Crystal record: CoAgGa (I4mm)

This crystal was modelled from CoAgAl (I4mm; itself made from Al by substitution) by replacing Al by Ga.

Method
The DFT code relaxed the cell in PBEsol, with the DFT code's soft PAW datasets, plane waves to 420 eV, Gaussian smearing of 0.1 eV. A copy was also relaxed with the machine-learned potential MACE-MPA-0.

Computing times, on virtual CPUs of a shared Intel Xeon (Granite Rapids) server
Method | k-points | One run
PBEsol | 14×14×14 | 87 s on 1 CPU
r2SCAN | 14×14×14 | 1.7 min on 1 CPU
MACE-MPA-0 | n/a | under 1 s on 1 CPU
One run is the wall time to compute the 3-atom cell from scratch, at fixed geometry with those k-points, plus any analysis of its bands, orbitals and charges, which differs between methods.

The properties listed below are for a state with no moment on Co. The plasma energy is the unscreened one, from the bands' slopes on the Fermi surface, which was sampled on a fine grid of its own, and not on the k-mesh. It is not the plasmon's energy, which is shifted by transitions between bands. Among metals that have been measured, Drude fits to optical data mostly come within 10% of such values for simple and noble metals. They are up to about 40% lower for transition metals and their compounds, and lower still for strongly correlated ones. The mean over directions is a root mean square. The product ρλ of resistivity and mean free path follows from the Fermi surface alone, which was sampled on a fine grid of its own, and not on the k-mesh. It assumes one mean free path λ for all electrons, and gives neither ρ nor λ by itself. The smaller it is, the less resistivity a thin film's or wire's surfaces add. As a guide to real films it is rough: among metals that have been measured, fits to resistivity against thickness match it for some, and are larger for most, at times tenfold. The mean over directions is a harmonic one.

Properties
Property | PBEsol | MACE-MPA-0
Formation energy (eV/atom) | 0.032 | 0.067
Volume per atom (Å³) | 13.57 | 14.47
Drude plasma energy (mean over directions), in eV | 4.49 | n/a
Resistivity times mean free path, ρλ (mean over directions), in 10⁻¹⁶ Ω m² | 12.2 | n/a

It has no band gap in PBEsol, and the states at the Fermi level are mainly Co d.

Stability
At 0 K, MACE-MPA-0 finds no imaginary vibration in a supercell of 12 atoms. In PBEsol it is unstable against its elements.

Structure
data_CoAgGa
_symmetry_space_group_name_H-M 'I4mm'
_symmetry_Int_Tables_number 107
_cell_length_a 2.886
_cell_length_b 2.886
_cell_length_c 9.779
_cell_angle_alpha 90
_cell_angle_beta 90
_cell_angle_gamma 90
loop_
_atom_site_label
_atom_site_fract_x
_atom_site_fract_y
_atom_site_fract_z
Ga1 0 0 0.6889
Co1 0 0 0.3132
Ag1 0 0 0.9979